Computed properties of CoIn2 (I4/mmm)

This crystal was built from CuIn2 (Fmmm; itself made from In by substitution) by replacing Cu by Co.

Method
Structure relaxed by PBE in the program VASP. Relaxed separately: the machine-learned potential SevenNet-0.

Computing times, on virtual CPUs of a shared server
Method | k-points | One run
PBE (VASP) | 11×11×11 | 3.6 min on 2 CPUs
SevenNet-0 | n/a | under 1 s on 1 CPU
One run is the wall time to compute the 3-atom cell from scratch, at fixed geometry with those k-points, plus any analysis of its bands, orbitals and charges, which differs between methods.

A machine-learned potential finds that this structure, once disturbed, distorts and gains at least 112 meV per atom. The density of states is a broadened average over interpolated bands, and can be 20% or more from the value at the Fermi level itself. The Fermi velocity is from interpolated bands, which at times puts it 10 to 20% too low. Bulk CoIn2 was computed with parallel spins. At its relaxed geometry under PBE, the lower of two antiparallel starts ends within 15 meV per magnetic atom, so the true order is left open.

Properties
Formation energy (eV/atom): PBE gives 0.202, SevenNet-0 gives 0.119
Spin moment per atom (μB): PBE gives 0.25
Volume per atom (Å³): PBE gives 19.19, SevenNet-0 gives 18.81
Density of states at E_F (states/eV per atom): PBE gives 0.77
Mean Fermi velocity (10⁵ m/s): PBE gives 4.4

It has no band gap in PBE, and the states at the Fermi level are mainly Co d.

Experiment
A sample of this composition has been made, with a cell that fits C2/c (Gulay et al., 2022).

Stability
At 0 K, SevenNet-0 finds almost no stiffness against one strain. In PBE it is unstable against its elements.

Structure
The crystal is tetragonal (I4/mmm). Its primitive cell in POSCAR format:
CoIn2
1.0
2.2054 2.2054 0
-2.2054 2.2054 0
2.2054 0 5.9188
Co In
1 2
Direct
0 0 0
0.3645 0.6355 0.271
0.6355 0.3645 0.729